Crystal record: LaLuY2N3F3 (Pm)

LaLuY2N3F3 was derived from La2Y2N3F3 (Pm; itself made from La2O3 by substitution) by replacing 50% of the La by Lu in an ordered pattern.

Structure relaxed by PBE in the program VASP. Also run on that structure: the hybrid HSE06@PBE (GPAW) and r2SCAN (VASP). Relaxed separately: the machine-learned potential PET-MAD-S 1.6.

Computing times, on virtual CPUs of a shared server
Method | k-points | One run
PBE (VASP) | 4×7×4 | not given
r2SCAN (VASP) | 4×7×4 | not given
HSE06@PBE (GPAW) | 3×4×2 | 4.4 min on 4 CPUs
PET-MAD-S 1.6 | n/a | under 1 s on 1 CPU
One run is the wall time to compute the 10-atom cell from scratch, at fixed geometry with those k-points, plus any analysis of its bands, orbitals and charges, which differs between methods.

A machine-learned potential finds that this structure, once disturbed, distorts and gains at least 26 meV per atom. The HSE06@PBE k-mesh misses a band edge, which was reached by a step of 0.12 eV along the PBE bands. PBE (VASP): With the Lu_3 pseudopotential, Lu's bonds to O and F come out up to about 1% shorter than in all-electron runs with the same functional, and volumes up to 4% smaller.

The crystal is monoclinic (Pm). Its primitive cell in fractional coordinates:
a, b, c = 6.119, 3.645, 7.059 Å; α, β, γ = 90°, 87.59°, 90°
N 0.9824 0 0.9417
N 0.6795 0 0.337
N 0.352 0.5 0.1605
F 0.5897 0.5 0.8218
F 0.3478 0 0.6635
F 0.0382 0.5 0.5585
Y 0.3083 0 0.33
Y 0.729 0.5 0.1446
Lu 0.2032 0.5 0.8905
La 0.77 0 0.6519

La has 5 F at 2.42 to 2.58 and 2 N at 2.31 to 2.47 Å; Lu has 4 F at 2.39 to 2.59 and 3 N at 2.15 to 2.29 Å.

Property | Method and value
Band gap (eV) | PBE gives 1.62, HSE06@PBE gives 2.69, r2SCAN gives 1.90
Formation energy (eV/atom) | PBE gives −2.488, PET-MAD-S 1.6 gives −2.761
Volume per atom (Å³) | PBE gives 15.73, PET-MAD-S 1.6 gives 15.53
Harmonic-mean electron mass (m_e) | PBE gives 0.853
Harmonic-mean hole mass (m_e) | PBE gives 0.92

In PBE the gap is indirect; the valence edge is mainly N p.

At 0 K, PET-MAD-S 1.6 finds it unstable against strain.